Computed properties of V4Al5 (I4/mmm)

The starting structure is a calculated one from the Alexandria database (agm003292434).

Method
r2SCAN: meta-GGA DFT (our DFT code), gave the structure
HSE06: hybrid DFT (our DFT code), at the r2SCAN geometry
PBEsol: plane-wave DFT (our DFT code), relaxed for itself
PET-OMat-S: machine-learned potential, relaxed for itself

Computing times, on virtual CPUs of a shared AMD EPYC server
Method | k-points | One run
r2SCAN (our DFT code) | 9×9×9 | 54 s on 1 CPU
r2SCAN (VASP) | 9×9×9 | not given
PBEsol (our DFT code) | 9×9×9 | 39 s on 1 CPU
v2-sregTM (VASP) | 9×9×9 | not given
r2SCAN+rVV10 (our DFT code) | 9×9×9 | 36 s on 1 CPU
HSE06 (our DFT code) | 9×9×9 | 54 s on 12 CPUs
PET-OMat-S | n/a | under 1 s on 1 CPU
One run is the wall time to compute the 9-atom cell from scratch, at fixed geometry with those k-points, plus any analysis of its bands, orbitals and charges, which differs between methods.

HSE06 tends to make a metal's bands too wide and its moments too large, so a GGA is often nearer to measurement. The density of states is a broadened average over interpolated bands, and can be 20% or more from the value at the Fermi level itself.

Structure
The crystal is tetragonal (I4/mmm). Its primitive cell in extended XYZ format, in Å:
9
Lattice="-4.2374 4.2374 1.7827 4.2374 -4.2374 1.7827 4.2374 4.2374 -1.7827" pbc="T T T"
Al 0 0 0
Al 2.795 2.795 0
Al 1.443 1.443 1.783
Al 1.443 -1.443 1.783
Al -1.443 1.443 1.783
V 2.816 0 0
V 5.658 0 0
V 0 2.816 0
V 0 5.658 0

Stability
At 0 K, PBEsol finds no imaginary vibration at the zone centre.

Properties
Property | r2SCAN | HSE06 | PBEsol | PET-OMat-S
Formation energy (eV/atom) | −0.214 | n/a | −0.161 | −0.193
Volume per atom (Å³) | 14.23 | n/a | 14.10 | 14.46
Bulk modulus (GPa) | n/a | n/a | 142 | 130
Density of states at E_F (states/eV per atom) | 0.58 | 0.40 | 0.65 | n/a
Shear modulus (GPa) | n/a | n/a | 64 | 56
Debye temperature from elasticity (K) | n/a | n/a | 524 | 490
Highest phonon at Γ (cm⁻¹) | n/a | n/a | 365 | 361

It has no band gap in r2SCAN, and the states at the Fermi level are mainly V d. It has none in HSE06 either.